Relaxed structures: AuAl

In AuAl, one Al atom in 16 was replaced by Si, Ni or Zn. All runs used one cell of 32 atoms, in which the atoms and the lattice relaxed.

AuAl (I4/mcm), relaxed in r2SCAN:
{"group": "I4/mcm", "cell": {"a": 8.748, "c": 4.789}, "sites": [["Al", "8h", 0.1091, 0.3909, 0], ["Au", "8h", 0.1828, 0.3172, 0.5]]}

AuAl (I4/mcm), relaxed in PBEsol:
{"group": "I4/mcm", "cell": {"a": 8.723, "c": 4.783}, "sites": [["Al", "8h", 0.1096, 0.3904, 0], ["Au", "8h", 0.1828, 0.3172, 0.5]]}

AuAl (I4/mcm), relaxed in HSE06:
{"group": "I4/mcm", "cell": {"a": 8.764, "c": 4.806}, "sites": [["Al", "8h", 0.1088, 0.3912, 0.5], ["Au", "8h", 0.1836, 0.3164, 0]]}

Si substituting for Al in AuAl (I4/mcm), 1 in 16, relaxed in r2SCAN:
32
Lattice="0 0 -9.5709 8.7221 -0.0188 4.7854 0.0188 -8.7221 4.7854" pbc="T T T"
Au 1.614 -5.954 -4.781
Al 0.964 -3.406 -4.778
Au 2.786 -1.584 -4.798
Al 5.328 -0.965 -4.765
Au 2.713 -7.23 -2.393
Al 0.978 -5.322 -2.393
Al 7.794 -3.406 -2.393
Au 1.607 -2.763 -2.393
Au 5.97 -1.61 -2.393
Al 3.414 -0.956 -2.393
Al 3.424 -7.765 0.021
Au 5.965 -7.146 -0.021
Au 1.614 -5.954 -0.004
Al 7.782 -5.329 0.002
Al 0.964 -3.406 -0.008
Au 7.139 -2.775 0.004
Au 2.786 -1.584 0.013
Al 5.328 -0.965 -0.021
Al 5.335 -7.776 2.393
Au 2.78 -7.123 2.393
Au 7.142 -5.97 2.393
Al 0.983 -5.299 2.393
Al 7.771 -3.411 2.393
Au 1.626 -2.744 2.393
Au 5.863 -1.676 2.393
Si 3.406 -0.964 2.393
Al 3.424 -7.765 4.765
Au 5.965 -7.146 4.806
Al 7.782 -5.329 4.784
Au 7.139 -2.775 4.781
Al 5.316 -7.795 7.178
Au 7.151 -5.96 7.178

Si substituting for Al in AuAl (I4/mcm), 1 in 16, relaxed in PBEsol:
32
Lattice="0 0 -9.5538 8.6993 -0.0191 4.7769 0.0191 -8.6993 4.7769" pbc="T T T"
Au 1.61 -5.939 -4.773
Al 0.966 -3.393 -4.77
Au 2.779 -1.58 -4.793
Al 5.317 -0.966 -4.759
Au 2.706 -7.212 -2.388
Al 0.981 -5.311 -2.388
Al 7.769 -3.394 -2.388
Au 1.603 -2.756 -2.388
Au 5.951 -1.605 -2.388
Al 3.401 -0.958 -2.388
Al 3.412 -7.741 0.017
Au 5.951 -7.127 -0.019
Au 1.61 -5.939 -0.004
Al 7.759 -5.319 0.001
Al 0.966 -3.393 -0.006
Au 7.12 -2.768 0.004
Au 2.779 -1.58 0.016
Al 5.317 -0.966 -0.017
Al 5.325 -7.753 2.388
Au 2.773 -7.107 2.388
Au 7.125 -5.953 2.388
Al 0.984 -5.29 2.388
Al 7.748 -3.398 2.388
Au 1.623 -2.736 2.388
Au 5.847 -1.673 2.388
Si 3.395 -0.964 2.388
Al 3.412 -7.741 4.759
Au 5.951 -7.127 4.795
Al 7.759 -5.319 4.776
Au 7.12 -2.768 4.773
Al 5.307 -7.771 7.165
Au 7.132 -5.946 7.165

Si substituting for Al in AuAl (I4/mcm), 1 in 16, relaxed in HSE06:
32
Lattice="0 0 -9.591 8.7425 -0.0171 4.7955 0.0171 -8.7425 4.7955" pbc="T T T"
Au 1.626 -5.973 -4.79
Al 0.964 -3.416 -4.788
Au 2.785 -1.595 -4.809
Al 5.332 -0.966 -4.776
Au 2.706 -7.243 -2.398
Al 0.975 -5.33 -2.398
Al 7.817 -3.413 -2.398
Au 1.618 -2.761 -2.398
Au 5.99 -1.618 -2.398
Al 3.425 -0.955 -2.398
Al 3.431 -7.79 0.019
Au 5.983 -7.156 -0.021
Au 1.626 -5.973 -0.005
Al 7.803 -5.336 0.002
Al 0.964 -3.416 -0.008
Au 7.149 -2.771 0.005
Au 2.785 -1.595 0.013
Al 5.332 -0.966 -0.019
Al 5.343 -7.797 2.398
Au 2.779 -7.133 2.398
Au 7.149 -5.99 2.398
Al 0.984 -5.305 2.398
Al 7.793 -3.422 2.398
Au 1.641 -2.739 2.398
Au 5.879 -1.691 2.398
Si 3.42 -0.96 2.398
Al 3.431 -7.79 4.776
Au 5.983 -7.156 4.817
Al 7.803 -5.336 4.793
Au 7.149 -2.771 4.79
Al 5.328 -7.812 7.193
Au 7.162 -5.978 7.193

Ni substituting for Al in AuAl (I4/mcm), 1 in 16, relaxed in r2SCAN:
32
Lattice="0 0 -9.4616 8.768 -0.0464 4.7308 0.0464 -8.768 4.7308" pbc="T T T"
Au 2.79 -1.617 -4.789
Al 5.313 -1.008 -4.797
Au 1.636 -5.992 -4.749
Al 0.977 -3.431 -4.744
Au 2.753 -7.094 -2.365
Al 0.965 -5.332 -2.365
Al 7.858 -3.451 -2.365
Au 1.624 -2.783 -2.365
Au 5.953 -1.646 -2.365
Al 3.421 -0.986 -2.365
Al 3.446 -7.862 -0.066
Au 6.012 -7.21 0.001
Au 1.636 -5.992 0.018
Al 7.837 -5.384 -0.004
Al 0.977 -3.431 0.013
Au 7.183 -2.818 -0.018
Au 2.79 -1.617 0.058
Al 5.313 -1.008 0.066
Al 5.363 -7.858 2.365
Au 2.807 -7.223 2.365
Au 7.187 -6.035 2.365
Al 1.002 -5.318 2.365
Al 7.843 -3.489 2.365
Au 1.682 -2.726 2.365
Au 6.081 -1.701 2.365
Ni 3.594 -0.813 2.365
Au 6.012 -7.21 4.73
Al 7.837 -5.384 4.735
Au 7.183 -2.818 4.749
Al 3.446 -7.862 4.797
Al 5.331 -7.891 7.096
Au 7.181 -6.041 7.096

Ni substituting for Al in AuAl (I4/mcm), 1 in 16, relaxed in PBEsol:
32
Lattice="0 0 -9.4556 8.7368 -0.0488 4.7278 0.0488 -8.7368 4.7278" pbc="T T T"
Au 2.781 -1.612 -4.787
Al 5.297 -1.012 -4.793
Au 1.632 -5.971 -4.744
Al 0.979 -3.414 -4.742
Au 2.744 -7.077 -2.364
Al 0.967 -5.318 -2.364
Al 7.831 -3.433 -2.364
Au 1.618 -2.775 -2.364
Au 5.935 -1.642 -2.364
Al 3.405 -0.988 -2.364
Al 3.43 -7.833 -0.065
Au 5.991 -7.188 0
Au 1.632 -5.971 0.016
Al 7.806 -5.372 -0.004
Al 0.979 -3.414 0.014
Au 7.159 -2.809 -0.016
Au 2.781 -1.612 0.059
Al 5.297 -1.012 0.065
Al 5.35 -7.828 2.364
Au 2.8 -7.194 2.364
Au 7.162 -6.016 2.364
Al 1.009 -5.298 2.364
Al 7.812 -3.475 2.364
Au 1.683 -2.71 2.364
Au 6.053 -1.698 2.364
Ni 3.578 -0.815 2.364
Au 5.991 -7.188 4.728
Al 7.806 -5.372 4.732
Au 7.159 -2.809 4.744
Al 3.43 -7.833 4.793
Al 5.318 -7.86 7.092
Au 7.158 -6.02 7.092

Ni substituting for Al in AuAl (I4/mcm), 1 in 16, relaxed in HSE06:
32
Lattice="0 0 -9.4838 8.7966 -0.0471 4.7419 0.0471 -8.7966 4.7419" pbc="T T T"
Au 1.645 -6.017 -4.761
Al 0.977 -3.445 -4.757
Au 2.796 -1.626 -4.802
Al 5.331 -1.01 -4.817
Au 2.769 -7.09 -2.371
Al 0.964 -5.346 -2.371
Al 7.878 -3.473 -2.371
Au 1.635 -2.787 -2.371
Au 5.969 -1.662 -2.371
Al 3.434 -0.988 -2.371
Al 3.46 -7.887 -0.075
Au 6.036 -7.23 0.004
Au 1.645 -6.017 0.019
Al 7.864 -5.402 -0.006
Al 0.977 -3.445 0.015
Au 7.202 -2.824 -0.019
Au 2.796 -1.626 0.06
Al 5.331 -1.01 0.075
Al 5.379 -7.887 2.371
Au 2.807 -7.25 2.371
Au 7.206 -6.06 2.371
Al 0.996 -5.341 2.371
Al 7.873 -3.506 2.371
Au 1.687 -2.735 2.371
Au 6.129 -1.7 2.371
Ni 3.617 -0.805 2.371
Au 6.036 -7.23 4.738
Al 7.864 -5.402 4.748
Al 3.46 -7.887 4.817
Au 7.202 -2.824 4.761
Al 5.345 -7.921 7.113
Au 7.194 -6.071 7.113

Zn substituting for Al in AuAl (I4/mcm), 1 in 16, relaxed in r2SCAN:
32
Lattice="0 0 -9.5642 8.7542 -0.0104 4.7821 0.0104 -8.7542 4.7821" pbc="T T T"
Au 1.604 -5.981 -4.788
Al 0.957 -3.425 -4.789
Au 2.778 -1.605 -4.762
Al 5.33 -0.965 -4.801
Au 2.802 -7.089 -2.391
Al 0.952 -5.334 -2.391
Al 7.802 -3.433 -2.391
Au 1.596 -2.786 -2.391
Au 5.977 -1.605 -2.391
Al 3.425 -0.957 -2.391
Al 3.427 -7.806 -0.019
Au 5.986 -7.161 0.001
Au 1.604 -5.981 0.006
Al 7.804 -5.343 -0.005
Al 0.957 -3.425 0.006
Au 7.156 -2.789 -0.006
Au 2.778 -1.605 -0.02
Al 5.33 -0.965 0.019
Al 5.34 -7.806 2.391
Au 2.788 -7.16 2.391
Au 7.159 -5.988 2.391
Al 0.959 -5.334 2.391
Al 7.802 -3.44 2.391
Au 1.602 -2.781 2.391
Au 6.048 -1.591 2.391
Zn 3.43 -0.952 2.391
Al 3.427 -7.806 4.801
Au 5.986 -7.161 4.781
Al 7.804 -5.343 4.787
Au 7.156 -2.789 4.788
Al 5.317 -7.83 7.173
Au 7.15 -5.997 7.173

Zn substituting for Al in AuAl (I4/mcm), 1 in 16, relaxed in PBEsol:
32
Lattice="0 0 -9.5518 8.7267 -0.0139 4.7759 0.0139 -8.7267 4.7759" pbc="T T T"
Au 1.602 -5.962 -4.781
Al 0.96 -3.41 -4.783
Au 2.769 -1.601 -4.76
Al 5.316 -0.971 -4.795
Au 2.794 -7.07 -2.388
Al 0.957 -5.321 -2.388
Al 7.777 -3.419 -2.388
Au 1.593 -2.777 -2.388
Au 5.957 -1.603 -2.388
Al 3.41 -0.96 -2.388
Al 3.413 -7.781 -0.019
Au 5.968 -7.142 0
Au 1.602 -5.962 0.005
Al 7.778 -5.333 -0.004
Al 0.96 -3.41 0.007
Au 7.135 -2.782 -0.005
Au 2.769 -1.601 -0.016
Al 5.316 -0.971 0.019
Al 5.33 -7.781 2.388
Au 2.781 -7.14 2.388
Au 7.139 -5.972 2.388
Al 0.965 -5.32 2.388
Al 7.776 -3.428 2.388
Au 1.601 -2.769 2.388
Au 6.027 -1.59 2.388
Zn 3.423 -0.948 2.388
Al 3.413 -7.781 4.795
Au 5.968 -7.142 4.776
Al 7.778 -5.333 4.78
Au 7.135 -2.782 4.781
Al 5.308 -7.803 7.164
Au 7.131 -5.98 7.164

Zn substituting for Al in AuAl (I4/mcm), 1 in 16, relaxed in HSE06:
32
Lattice="0 0 -9.5968 8.7778 -0.0038 4.7984 0.0038 -8.7778 4.7984" pbc="T T T"
Au 1.609 -6.002 -4.804
Al 0.953 -3.438 -4.804
Au 2.775 -1.616 -4.773
Al 5.342 -0.959 -4.818
Au 2.808 -7.089 -2.399
Al 0.947 -5.345 -2.399
Al 7.818 -3.444 -2.399
Au 1.603 -2.787 -2.399
Au 5.997 -1.61 -2.399
Al 3.437 -0.954 -2.399
Al 3.436 -7.826 -0.02
Au 6.005 -7.167 0.003
Au 1.609 -6.002 0.006
Al 7.823 -5.349 -0.004
Al 0.953 -3.438 0.006
Au 7.166 -2.786 -0.006
Au 2.775 -1.616 -0.025
Al 5.342 -0.959 0.02
Al 5.347 -7.826 2.399
Au 2.784 -7.172 2.399
Au 7.168 -6.004 2.399
Al 0.95 -5.35 2.399
Al 7.824 -3.447 2.399
Au 1.601 -2.789 2.399
Au 6.08 -1.587 2.399
Zn 3.437 -0.954 2.399
Al 3.436 -7.826 4.818
Au 6.005 -7.167 4.795
Al 7.823 -5.349 4.803
Au 7.166 -2.786 4.804
Al 5.328 -7.845 7.198
Au 7.158 -6.015 7.198
